Relaxed structures: PtNiCu2

In PtNiCu2, a fraction x of the Pt atoms was replaced by Rh. Every composition used one cell of 8 atoms with 2 of these sites, and the atoms and the lattice relaxed.

PtNiCu2 (Pmm2), spin-polarized, relaxed in r2SCAN:
{"group": "Pmm2", "cell": {"a": 2.662, "b": 3.569, "c": 5.198}, "sites": [["Cu", "1a", 0, 0, 0.5195], ["Cu", "1d", 0.5, 0.5, 0.754], ["Ni", "1a", 0, 0, 0.0007], ["Pt", "1d", 0.5, 0.5, 0.2501]]}

PtNiCu2 (Pmm2), spin-polarized, relaxed in PBEsol:
{"group": "Pmm2", "cell": {"a": 2.623, "b": 3.576, "c": 5.172}, "sites": [["Cu", "1b", 0, 0.5, 0.7559], ["Cu", "1c", 0.5, 0, 0.5186], ["Ni", "1c", 0.5, 0, 0.9987], ["Pt", "1b", 0, 0.5, 0.2512]]}

PtNiCu2 (Pmm2), spin-polarized, relaxed in HSE06:
{"group": "Pmm2", "cell": {"a": 2.698, "b": 3.676, "c": 5.201}, "sites": [["Cu", "1b", 0, 0.5, 0.7532], ["Cu", "1c", 0.5, 0, 0.5145], ["Ni", "1c", 0.5, 0, 0.0047], ["Pt", "1b", 0, 0.5, 0.252]]}

RhPtNi2Cu4 (Fmm2), spin-polarized, relaxed in PBEsol:
{"group": "Fmm2", "cell": {"a": 5.21, "b": 7.118, "c": 10.313}, "sites": [["Cu", "4a", 0, 0, 0.1221], ["Cu", "4a", 0, 0, 0.6233], ["Cu", "8b", 0.25, 0.25, 0.2412], ["Ni", "8b", 0.25, 0.25, 0.4984], ["Pt", "4a", 0, 0, 0.3735], ["Rh", "4a", 0, 0, 0.8777]]}

RhPtNi2Cu4 (Fmm2), spin-polarized, relaxed in HSE06:
{"group": "Fmm2", "cell": {"a": 5.375, "b": 7.232, "c": 10.445}, "sites": [["Cu", "4a", 0, 0, 0.1226], ["Cu", "4a", 0, 0, 0.6253], ["Cu", "8b", 0.25, 0.25, 0.2425], ["Ni", "8b", 0.25, 0.25, 0.4958], ["Pt", "4a", 0, 0, 0.3738], ["Rh", "4a", 0, 0, 0.8773]]}

RhNiCu2 (Pmm2), spin-polarized, relaxed in HSE06 (doubtful):
{"group": "Pmm2", "cell": {"a": 2.646, "b": 3.592, "c": 5.24}, "sites": [["Cu", "1a", 0, 0, 0.5146], ["Cu", "1d", 0.5, 0.5, 0.7537], ["Ni", "1a", 0, 0, 0.0074], ["Rh", "1d", 0.5, 0.5, 0.2488]]}
